Trigonal SnCSi from first principles

This crystal was built from SnGeSi (P-3m1; itself made from Ge by substitution) by replacing Ge by C.

r2SCAN: meta-GGA DFT, gave the structure
HSE06: hybrid DFT, relaxed for itself
PBEsol: plane-wave DFT, relaxed for itself
HSEsol+SOC: hybrid DFT, relaxed for itself

Computing times, on virtual CPUs of a shared Intel Xeon server
Method | k-points | One run
r2SCAN | 12×12×4 | 57 s on 1 CPU
PBEsol | 12×12×4 | 31 s on 1 CPU
r2SCAN+SOC | 12×12×4 | 73 s on 1 CPU
HSE06 | 10×10×3 | 63 s on 2 CPUs
HSEsol+SOC | 10×10×3 | 2.1 min on 8 CPUs
One run is the wall time to compute the 6-atom cell from scratch, at fixed geometry with those k-points, plus any analysis of its bands, orbitals and charges, which differs between methods.

The formation energy's elemental references include diamond-cubic C. HSE06 tends to make a metal's bands too wide and its moments too large, so a GGA is often nearer to measurement. HSEsol+SOC tends to make a metal's bands too wide and its moments too large, so a GGA is often nearer to measurement. HSEsol is HSE06's screened hybrid on PBEsol in place of PBE. The density of states is a broadened average over interpolated bands, and can be 20% or more from the value at the Fermi level itself.

The crystal is trigonal, P-3m1 (No. 164), with a = 3.648 Å, c = 9.070 Å. Its sites are Si 2d (1/3, 2/3, 0.449); C 2d (1/3, 2/3, 0.240); Sn 2c (0, 0, 0.159).

At 0 K, r2SCAN finds no imaginary vibration at the zone centre. In r2SCAN it is unstable against its elements.

Formation energy (eV/atom): r2SCAN gives 0.426, HSE06 gives 0.480, PBEsol gives 0.454
Volume per atom (Å³): r2SCAN gives 17.42, HSE06 gives 17.24, PBEsol gives 17.24, HSEsol+SOC gives 16.92
Bulk modulus (GPa): HSE06 gives 116, PBEsol gives 106
Density of states at E_F (states/eV per atom): r2SCAN gives 0.07, HSE06 gives 0.02, PBEsol gives 0.14
Shear modulus (GPa): HSE06 gives 80, PBEsol gives 61
Debye temperature from elasticity (K): HSE06 gives 505, PBEsol gives 442
Highest phonon at Γ (cm⁻¹): r2SCAN gives 748, HSE06 gives 779, PBEsol gives 737

It has no band gap in r2SCAN. It has none in HSE06 either. The machine-learned potential MACE-MPA-0 disagrees on the shear modulus, giving 36 GPa.